Relaxed structures: InGa2AlO6

Films of InGa2AlO6 were cut with (001), (010), (100) or (110) faces. Each has the bulk's composition, and bare surfaces. Indices refer to the conventional cell of the ordered crystal (C2/c). The in-plane lattice was held at the bulk's, and all atoms relaxed.

InGa2AlO6 (C2/c), relaxed in PBEsol:
{"group": "C2/c", "cell": {"a": 9.425, "b": 9.0, "c": 5.263, "beta": 98.13}, "sites": [["Al", "4e", 0, 0.2769, 0.25], ["Ga", "8f", 0.1833, 0.4077, 0.7959], ["In", "4e", 0, 0.0941, 0.75], ["O", "8f", 0.106, 0.2631, 0.5768], ["O", "8f", 0.116, 0.1024, 0.1394], ["O", "8f", 0.1316, 0.4132, 0.1273]]}

InGa2AlO6 (C2/c), relaxed in r2SCAN:
{"group": "C2/c", "cell": {"a": 9.427, "b": 8.992, "c": 5.25, "beta": 98.16}, "sites": [["Al", "4e", 0, 0.2775, 0.25], ["Ga", "8f", 0.1838, 0.4078, 0.7957], ["In", "4e", 0, 0.0942, 0.75], ["O", "8f", 0.1054, 0.2638, 0.577], ["O", "8f", 0.1163, 0.102, 0.1392], ["O", "8f", 0.1315, 0.4135, 0.1269]]}

The (001) surface of InGa2AlO6 (C2/c), 10.4 Å film, relaxed in HSE06:
40
Lattice="6.5185 -0.0096 0 -0.3101 6.5111 0 0 0 22.6196" pbc="T T F"
O 1.997 1.276 6.46
O 4.018 3.441 6.819
O 5.988 5.337 6.857
In 0.241 0.878 7.281
Ga 3.317 1.935 7.493
Ga 0.759 4.315 7.518
Al 4.212 4.986 7.569
O 4.648 0.504 7.816
O 2.276 5.172 8.087
O 0.383 2.78 8.302
O 4.76 4.687 9.249
O 0.781 0.482 9.414
O 2.869 2.373 9.366
Ga 1.778 5.738 9.821
In 5.229 0.121 9.973
Al 1.068 2.396 9.996
Ga 4.2 3.298 10.285
O 5.614 2.117 10.62
O 0.979 4.245 10.617
O 3.099 6.262 10.926
O 1.492 1.784 11.693
O 3.612 3.801 12.002
O 5.495 5.919 12
Ga 0.391 4.748 12.335
In 6.191 1.404 12.646
Al 3.523 5.65 12.624
Ga 2.813 2.308 12.799
O 4.12 1.053 13.206
O 1.722 5.673 13.253
O 6.35 3.35 13.371
O 4.208 5.266 14.318
O 2.315 2.874 14.532
O 0.253 1.031 14.804
Al 0.379 3.06 15.051
Ga 3.832 3.731 15.102
Ga 1.274 6.111 15.126
In 4.66 0.657 15.339
O 5.122 2.699 15.763
O 0.573 4.605 15.801
O 2.904 0.259 16.159

The (001) surface of InGa2AlO6 (C2/c), 10.4 Å film, relaxed in PBEsol:
40
Lattice="6.5158 -0.0001 0 -0.3005 6.5089 0 0 0 22.6196" pbc="T T F"
O 1.989 1.334 6.421
O 4.056 3.436 6.794
O 5.992 5.348 6.819
In 0.247 0.88 7.27
Ga 3.313 1.955 7.489
Ga 0.758 4.302 7.499
Al 4.217 4.992 7.553
O 4.636 0.504 7.798
O 2.286 5.174 8.06
O 0.356 2.781 8.311
O 4.782 4.693 9.239
O 0.786 0.491 9.408
O 2.87 2.378 9.364
Ga 1.787 5.728 9.807
In 5.221 0.14 9.961
Al 1.066 2.395 10
Ga 4.203 3.311 10.284
O 5.627 2.134 10.625
O 0.987 4.238 10.614
O 3.098 6.278 10.921
O 1.503 1.772 11.698
O 3.614 3.813 12.005
O 5.49 5.917 11.994
Ga 0.398 4.739 12.335
Al 3.535 5.655 12.619
In 6.197 1.401 12.658
Ga 2.814 2.322 12.813
O 4.115 1.051 13.211
O 1.731 5.673 13.255
O 6.335 3.358 13.381
O 4.245 5.27 14.309
O 2.315 2.877 14.56
O 0.265 1.037 14.822
Al 0.384 3.059 15.067
Ga 3.843 3.749 15.121
Ga 1.288 6.096 15.13
In 4.654 0.661 15.35
O 5.125 2.703 15.8
O 0.545 4.614 15.825
O 2.912 0.207 16.199

The (001) surface of InGa2AlO6 (C2/c), 10.4 Å film, relaxed in r2SCAN:
40
Lattice="6.5138 -0.0038 0 -0.3041 6.5067 0 0 0 22.6196" pbc="T T F"
O 1.998 1.293 6.45
O 4.04 3.43 6.817
O 5.987 5.34 6.846
In 0.235 0.888 7.271
Ga 3.316 1.938 7.499
Ga 0.764 4.309 7.507
Al 4.214 4.982 7.564
O 4.637 0.504 7.812
O 2.286 5.166 8.078
O 0.374 2.784 8.307
O 4.767 4.685 9.246
O 0.784 0.487 9.41
O 2.869 2.374 9.369
Ga 1.78 5.732 9.814
In 5.221 0.131 9.968
Al 1.069 2.395 9.998
Ga 4.201 3.303 10.288
O 5.618 2.128 10.623
O 0.984 4.24 10.615
O 3.095 6.264 10.924
O 1.5 1.781 11.695
O 3.611 3.805 12.005
O 5.49 5.913 11.996
Ga 0.394 4.742 12.332
Al 3.526 5.649 12.621
In 6.192 1.403 12.651
Ga 2.814 2.313 12.806
O 4.115 1.051 13.209
O 1.725 5.671 13.251
O 6.341 3.356 13.373
O 4.221 5.261 14.313
O 2.309 2.879 14.542
O 0.262 1.034 14.807
Al 0.38 3.063 15.055
Ga 3.831 3.736 15.113
Ga 1.279 6.107 15.121
In 4.664 0.651 15.348
O 5.121 2.701 15.773
O 0.555 4.615 15.802
O 2.901 0.246 16.169

The (010) surface of InGa2AlO6 (C2/c), 9.0 Å film, relaxed in HSE06:
40
Lattice="5.2433 -0.0052 0 -1.337 9.3467 0 0 0 21.7637" pbc="T T F"
O 0.05 1.017 6.513
O 1.234 8.327 6.513
Al 3.932 -0.004 6.988
Ga 1.224 1.702 7.688
O 1.554 3.586 7.732
O -0.269 5.758 7.732
Ga 0.061 7.642 7.688
O 3.024 1.238 7.941
In 3.264 4.669 7.858
O 3.504 8.1 7.941
O 0.462 1.24 9.393
In 0.642 4.672 9.417
O 0.823 8.104 9.393
Ga 3.895 1.723 9.519
O 4.039 3.572 9.522
O 2.489 5.767 9.522
Ga 2.633 7.616 9.519
Al 1.311 -0.001 10.563
O 2.869 0.963 10.801
O 3.659 8.376 10.801
O 1.706 3.705 10.962
O -0.421 5.639 10.962
Al 3.264 4.669 11.201
O 0.536 1.096 12.242
Ga 0.68 2.945 12.244
Ga 0.605 6.399 12.244
O 0.749 8.248 12.242
In 3.932 -0.004 12.347
O 4.113 3.428 12.37
O 2.415 5.911 12.37
O 1.551 3.43 13.823
O -0.267 5.914 13.823
In 1.311 -0.001 13.905
O 3.021 1.082 14.032
O 3.507 8.257 14.032
Ga 3.351 2.966 14.076
Ga 3.177 6.373 14.076
Al 0.642 4.672 14.776
O 4.524 3.651 15.25
O 2.004 5.688 15.25

The (010) surface of InGa2AlO6 (C2/c), 9.0 Å film, relaxed in PBEsol:
40
Lattice="5.2626 0.0001 0 -1.3325 9.3302 0 0 0 21.7637" pbc="T T F"
O 0.06 1.008 6.509
O 1.239 8.322 6.509
Al 3.947 0 6.997
Ga 1.228 1.692 7.696
O 1.552 3.587 7.706
O -0.253 5.743 7.706
Ga 0.071 7.638 7.696
In 3.281 4.665 7.844
O 3.04 1.254 7.944
O 3.521 8.076 7.944
O 0.467 1.239 9.408
In 0.649 4.665 9.4
O 0.832 8.091 9.408
Ga 3.914 1.723 9.533
O 4.048 3.578 9.535
O 2.513 5.752 9.535
Ga 2.647 7.608 9.533
Al 1.316 0 10.594
O 2.878 0.98 10.82
O 3.683 8.351 10.82
O 1.718 3.686 10.943
O -0.419 5.645 10.943
Al 3.281 4.665 11.17
O 0.548 1.087 12.229
Ga 0.682 2.943 12.231
Ga 0.617 6.388 12.231
O 0.751 8.243 12.229
In 3.947 0 12.363
O 4.13 3.426 12.356
O 2.432 5.905 12.356
O 1.556 3.411 13.819
O -0.257 5.919 13.819
In 1.316 0 13.92
O 3.045 1.078 14.058
Ga 3.368 2.973 14.067
Ga 3.193 6.357 14.067
O 3.517 8.252 14.058
Al 0.649 4.665 14.767
O 4.537 3.657 15.255
O 2.025 5.674 15.255

The (010) surface of InGa2AlO6 (C2/c), 9.0 Å film, relaxed in r2SCAN:
40
Lattice="5.2498 -0.0025 0 -1.3339 9.3322 0 0 0 21.7637" pbc="T T F"
O 0.055 1.012 6.521
O 1.236 8.319 6.521
Al 3.937 -0.002 6.997
Ga 1.226 1.693 7.7
O 1.549 3.576 7.722
O -0.258 5.755 7.722
Ga 0.065 7.638 7.7
In 3.27 4.664 7.839
O 3.03 1.239 7.951
O 3.511 8.089 7.951
O 0.464 1.239 9.408
In 0.646 4.666 9.407
O 0.827 8.092 9.408
Ga 3.902 1.725 9.531
O 4.039 3.573 9.524
O 2.502 5.755 9.524
Ga 2.639 7.604 9.531
Al 1.312 -0.001 10.586
O 2.872 0.973 10.812
O 3.669 8.356 10.812
O 1.711 3.691 10.952
O -0.42 5.64 10.952
Al 3.27 4.664 11.178
O 0.544 1.09 12.239
Ga 0.681 2.939 12.233
Ga 0.61 6.392 12.233
O 0.747 8.241 12.239
In 3.937 -0.002 12.357
O 4.119 3.424 12.356
O 2.422 5.904 12.356
O 1.553 3.425 13.812
O -0.262 5.906 13.812
In 1.312 -0.001 13.925
O 3.033 1.087 14.042
O 3.507 8.241 14.042
Ga 3.357 2.97 14.063
Ga 3.184 6.358 14.063
Al 0.646 4.666 14.767
O 4.528 3.651 15.243
O 2.013 5.677 15.243

The (100) surface of InGa2AlO6 (C2/c), 9.3 Å film, relaxed in HSE06:
40
Lattice="5.2433 0 0 0 8.9896 0 0 0 21.086" pbc="T T F"
O 1.317 0.721 6.943
O 3.938 8.268 6.943
O 3.506 2.154 7.044
O 0.884 6.835 7.044
Ga 4.767 0.886 7.163
O 1.177 3.485 7.182
O 3.799 5.505 7.182
Ga 2.146 8.103 7.163
In 4.536 3.738 7.94
In 1.914 5.252 7.94
Al 1.96 2.099 8.111
Al 4.582 6.89 8.111
O 0.163 1.892 8.922
O 2.785 7.097 8.922
O 2.728 3.548 9.258
O 0.106 5.442 9.258
O 2.677 0.807 9.423
O 0.055 8.183 9.423
Ga 4.452 0.783 10.02
Ga 1.83 8.207 10.02
Ga 2.783 3.712 11.066
Ga 0.162 5.278 11.066
O 4.558 3.688 11.663
O 1.937 5.301 11.663
O 4.507 0.947 11.828
O 1.885 8.043 11.828
O 1.829 2.602 12.164
O 4.45 6.387 12.164
Al 0.032 2.396 12.975
Al 2.653 6.594 12.975
In 2.699 0.757 13.146
In 0.078 8.232 13.146
O 0.815 1.01 13.904
Ga 2.468 3.608 13.923
Ga 5.089 5.381 13.923
O 3.436 7.98 13.904
O 3.729 2.341 14.042
O 1.107 6.649 14.042
O 0.675 3.774 14.143
O 3.297 5.216 14.143

The (100) surface of InGa2AlO6 (C2/c), 9.3 Å film, relaxed in PBEsol:
40
Lattice="5.2626 0 0 0 8.9997 0 0 0 21.086" pbc="T T F"
O 1.32 0.732 6.932
O 3.951 8.268 6.932
O 3.517 2.156 7.031
O 0.886 6.844 7.031
Ga 4.781 0.881 7.178
O 1.188 3.485 7.16
O 3.819 5.514 7.16
Ga 2.15 8.118 7.178
In 4.56 3.743 7.935
In 1.928 5.257 7.935
Al 1.971 2.102 8.112
Al 4.602 6.898 8.112
O 0.17 1.907 8.934
O 2.802 7.093 8.934
O 2.736 3.549 9.251
O 0.105 5.451 9.251
O 2.683 0.809 9.42
O 0.052 8.191 9.42
Ga 4.464 0.785 10.022
Ga 1.833 8.214 10.022
Ga 2.797 3.714 11.064
Ga 0.166 5.285 11.064
O 4.578 3.691 11.666
O 1.947 5.309 11.666
O 4.525 0.951 11.835
O 1.894 8.049 11.835
O 1.829 2.593 12.152
O 4.46 6.407 12.152
Al 0.028 2.398 12.974
Al 2.66 6.602 12.974
In 2.702 0.757 13.151
In 0.071 8.243 13.151
O 0.811 1.014 13.926
Ga 2.48 3.619 13.908
Ga 5.112 5.381 13.908
O 3.443 7.985 13.926
O 3.745 2.344 14.055
O 1.113 6.655 14.055
O 0.679 3.768 14.154
O 3.31 5.231 14.154

The (100) surface of InGa2AlO6 (C2/c), 9.3 Å film, relaxed in r2SCAN:
40
Lattice="5.2498 0 0 0 8.9916 0 0 0 21.086" pbc="T T F"
O 1.317 0.722 6.947
O 3.942 8.269 6.947
O 3.51 2.151 7.045
O 0.885 6.84 7.045
Ga 4.773 0.886 7.167
O 1.183 3.481 7.171
O 3.808 5.511 7.171
Ga 2.148 8.105 7.167
In 4.546 3.74 7.944
In 1.922 5.251 7.944
Al 1.963 2.099 8.114
Al 4.588 6.892 8.114
O 0.17 1.903 8.934
O 2.795 7.089 8.934
O 2.728 3.547 9.257
O 0.103 5.445 9.257
O 2.682 0.808 9.424
O 0.057 8.184 9.424
Ga 4.46 0.784 10.021
Ga 1.835 8.208 10.021
Ga 2.784 3.712 11.065
Ga 0.159 5.279 11.065
O 4.563 3.688 11.662
O 1.938 5.303 11.662
O 4.516 0.949 11.829
O 1.891 8.042 11.829
O 1.824 2.593 12.152
O 4.449 6.398 12.152
Al 0.031 2.396 12.972
Al 2.656 6.595 12.972
In 2.698 0.756 13.142
In 0.073 8.236 13.142
O 0.811 1.015 13.915
Ga 2.471 3.61 13.918
Ga 5.096 5.382 13.918
O 3.436 7.977 13.915
O 3.734 2.344 14.041
O 1.11 6.647 14.041
O 0.677 3.774 14.139
O 3.302 5.218 14.139

The (110) surface of InGa2AlO6 (C2/c), 13.0 Å film, relaxed in HSE06:
40
Lattice="5.2433 -0.0037 0 -0.6685 6.4841 0 0 0 25.7793" pbc="T T F"
O 1.204 5.102 6.495
In 1.19 0.324 7.203
O 0.282 2.237 7.342
Ga 1.296 3.762 7.711
O 3.885 6.458 7.976
O 3.132 3.396 8.149
Al 4.021 1.711 8.421
O 2.345 1.024 8.799
Ga 3.871 4.908 8.965
O 0.458 4.488 9.295
O 4.795 1.771 10.06
Ga 1.359 1.354 10.297
O 2.877 5.279 10.458
Al 1.292 4.538 11.03
O 2.153 2.815 11.102
Ga 3.948 2.524 11.544
O 0.593 6.4 11.468
O -0.247 3.955 11.9
In 3.921 5.716 12.217
O 3.828 1.168 12.805
O 2.074 4.844 12.974
In 1.982 0.296 13.562
O 0.907 2.061 13.88
Ga 1.955 3.488 14.236
O -0.602 6.1 14.311
Al 4.61 1.474 14.749
O 3.75 3.197 14.677
O 3.026 0.733 15.321
Ga 4.543 4.658 15.483
O 1.108 4.241 15.72
O 0.201 1.528 16.484
Ga 2.032 1.104 16.814
O 3.558 4.988 16.981
Al 1.882 4.302 17.358
O 2.771 2.616 17.63
O 1.349 6.038 17.804
Ga 4.607 2.25 18.069
O 0.378 3.779 18.437
In -0.53 5.692 18.576
O 4.699 0.911 19.285

The (110) surface of InGa2AlO6 (C2/c), 13.0 Å film, relaxed in PBEsol:
40
Lattice="5.2626 0.0001 0 -0.6662 6.4817 0 0 0 25.7793" pbc="T T F"
O 1.239 5.069 6.48
In 1.216 0.288 7.225
O 0.3 2.215 7.353
Ga 1.317 3.742 7.723
O 3.899 6.439 7.953
O 3.161 3.376 8.15
Al 4.05 1.697 8.423
O 2.375 0.999 8.818
Ga 3.897 4.895 8.964
O 0.471 4.484 9.302
O 4.817 1.759 10.072
Ga 1.371 1.356 10.302
O 2.893 5.288 10.45
Al 1.307 4.541 11.042
O 2.166 2.82 11.11
O 0.611 6.39 11.469
Ga 3.966 2.534 11.55
O -0.236 3.952 11.921
In 3.942 5.726 12.211
O 3.844 1.177 12.823
O 2.085 4.838 12.957
In 1.987 0.288 13.569
O 0.902 2.063 13.858
Ga 1.963 3.481 14.229
O -0.611 6.106 14.311
Al 4.622 1.474 14.738
O 3.763 3.195 14.669
O 3.036 0.727 15.329
Ga 4.558 4.658 15.478
O 1.112 4.256 15.707
O 0.196 1.531 16.477
Ga 2.032 1.119 16.815
O 3.554 5.015 16.961
Al 1.879 4.318 17.356
O 2.768 2.639 17.63
O 1.364 6.057 17.826
Ga 4.612 2.272 18.056
O 0.366 3.799 18.427
In -0.549 5.727 18.554
O 4.69 0.946 19.299

The (110) surface of InGa2AlO6 (C2/c), 13.0 Å film, relaxed in r2SCAN:
40
Lattice="5.2498 -0.0018 0 -0.6669 6.4796 0 0 0 25.7793" pbc="T T F"
O 1.224 5.078 6.496
In 1.206 0.311 7.21
O 0.29 2.229 7.359
Ga 1.307 3.751 7.727
O 3.89 6.444 7.965
O 3.144 3.381 8.157
Al 4.031 1.699 8.427
O 2.358 1.008 8.816
Ga 3.882 4.9 8.963
O 0.464 4.483 9.303
O 4.801 1.761 10.068
Ga 1.363 1.353 10.303
O 2.883 5.279 10.451
Al 1.299 4.536 11.037
O 2.158 2.816 11.104
Ga 3.954 2.527 11.547
O 0.604 6.392 11.469
O -0.242 3.948 11.909
In 3.929 5.72 12.212
O 3.832 1.175 12.815
O 2.08 4.835 12.965
In 1.983 0.291 13.567
O 0.904 2.064 13.87
Ga 1.959 3.484 14.232
O -0.608 6.1 14.31
Al 4.613 1.475 14.743
O 3.755 3.195 14.675
O 3.03 0.731 15.328
Ga 4.549 4.658 15.477
O 1.111 4.249 15.711
O 0.199 1.529 16.476
Ga 2.031 1.111 16.816
O 3.554 5.002 16.964
Al 1.882 4.312 17.353
O 2.769 2.63 17.622
O 1.355 6.046 17.814
Ga 4.605 2.26 18.053
O 0.372 3.783 18.42
In -0.544 5.702 18.57
O 4.688 0.932 19.284
